Trigonal Mn3Co6Ga2Si from first principles

This crystal was built from Mn3Co6Ga2Ge (P-3m1; itself made from Co2MnGa by substitution) by replacing Ge by Si.

The geometry is from PBEsol (VASP, 500 eV cutoff) under symmetry constraints. Single-point runs followed with all-electron LDA (FLEUR). Values from the machine-learned potential MACE-MPA-0 follow a separate relaxation.

Computing times, on virtual CPUs of a shared server
Method | k-points | One run
PBEsol (VASP) | 9×9×3 | not given
LDA (FLEUR) | 9×9×3 | 44 min on 6 CPUs
MACE-MPA-0 | n/a | under 1 s on 1 CPU
One run is the wall time to compute the 12-atom cell from scratch, at fixed geometry with those k-points, plus any analysis of its bands, orbitals and charges, which differs between methods.

The density of states is a broadened average over interpolated bands, and can be 20% or more from the value at the Fermi level itself. The formation energy's elemental references include antiferromagnetic fcc Mn. The spins were started parallel, and another order may lie lower.

data_Mn3Co6Ga2Si
_symmetry_space_group_name_H-M 'P-3m1'
_symmetry_Int_Tables_number 164
_cell_length_a 3.964
_cell_length_b 3.964
_cell_length_c 9.714
_cell_angle_alpha 90
_cell_angle_beta 90
_cell_angle_gamma 120
loop_
_atom_site_label
_atom_site_fract_x
_atom_site_fract_y
_atom_site_fract_z
Mn1 0.6667 0.3333 0.1676
Mn2 0 0 0.5
Co1 0.3333 0.6667 0.0774
Co2 0 0 0.2426
Co3 0.6667 0.3333 0.4164
Ga1 0.3333 0.6667 0.3317
Si1 0 0 0

Property | PBEsol | MACE-MPA-0 | LDA
Formation energy (eV/atom) | −0.340 | −0.320 | n/a
Spin moment per atom (μB) | 1.09 | n/a | 1.09
Volume per atom (Å³) | 11.01 | 11.55 | n/a
Bulk modulus (GPa) | n/a | 181 | n/a
Density of states within 0.4 eV of E_F (states/eV per atom) | 0.49 | n/a | 0.56

It has no band gap in PBEsol, and the states at the Fermi level are mainly Co d and Mn d.

At 0 K, MACE-MPA-0 finds no imaginary vibration in a supercell of 48 atoms.